Relaxed structures: NbW3

Superlattices of NbW3 and MoW3 were built with (100) interfaces. Each has n planes of Nb and then n of Mo, and n was varied. Each stands free: its atoms and lattice relaxed, so the two kinds of layer share one in-plane lattice. The two pure crystals are given unstrained, in the same structure.

NbMoW6 (Pmmm), 1 + 1 superlattice, relaxed in PBEsol:
{"group": "Pmmm", "cell": {"a": 3.169, "b": 4.47, "c": 8.943}, "sites": [["Mo", "1a", 0, 0, 0], ["Nb", "1h", 0.5, 0.5, 0.5], ["W", "1c", 0, 0, 0.5], ["W", "1f", 0.5, 0.5, 0], ["W", "2r", 0, 0.5, 0.2461], ["W", "2s", 0.5, 0, 0.248]]}

NbMoW6 (Pmmm), 1 + 1 superlattice, relaxed in HSE06:
{"group": "Pmmm", "cell": {"a": 3.171, "b": 4.486, "c": 8.984}, "sites": [["Mo", "1a", 0, 0, 0], ["Nb", "1h", 0.5, 0.5, 0.5], ["W", "1c", 0, 0, 0.5], ["W", "1f", 0.5, 0.5, 0], ["W", "2r", 0, 0.5, 0.2457], ["W", "2s", 0.5, 0, 0.2477]]}

NbMoW6 (Pmmn), 2 + 2 superlattice, relaxed in PBEsol:
{"group": "Pmmn", "origin": 2, "cell": {"a": 4.473, "b": 8.95, "c": 6.33}, "sites": [["Mo", "2a", 0.25, 0.25, 0.3752], ["Nb", "2a", 0.25, 0.25, 0.8748], ["W", "2b", 0.25, 0.75, 0.3771], ["W", "2b", 0.25, 0.75, 0.8733], ["W", "4e", 0.25, 0.5007, 0.6241], ["W", "4e", 0.25, 0.501, 0.126]]}

NbMoW6 (Pmmn), 2 + 2 superlattice, relaxed in HSE06:
{"group": "Pmmn", "origin": 2, "cell": {"a": 4.483, "b": 8.983, "c": 6.347}, "sites": [["Mo", "2a", 0.25, 0.25, 0.3751], ["Nb", "2a", 0.25, 0.25, 0.8748], ["W", "2b", 0.25, 0.75, 0.3776], ["W", "2b", 0.25, 0.75, 0.8728], ["W", "4e", 0.25, 0.5004, 0.6236], ["W", "4e", 0.25, 0.5012, 0.1262]]}

MoW3 (Immm), relaxed in r2SCAN:
{"group": "Immm", "cell": {"a": 3.165, "b": 4.474, "c": 8.949}, "sites": [["Mo", "2a", 0, 0, 0], ["W", "2c", 0, 0, 0.5], ["W", "4j", 0, 0.5, 0.2501]]}

MoW3 (Immm), relaxed in HSE06:
{"group": "Immm", "cell": {"a": 3.159, "b": 4.462, "c": 8.921}, "sites": [["Mo", "2a", 0, 0, 0], ["W", "2c", 0, 0, 0.5], ["W", "4j", 0, 0.5, 0.2506]]}
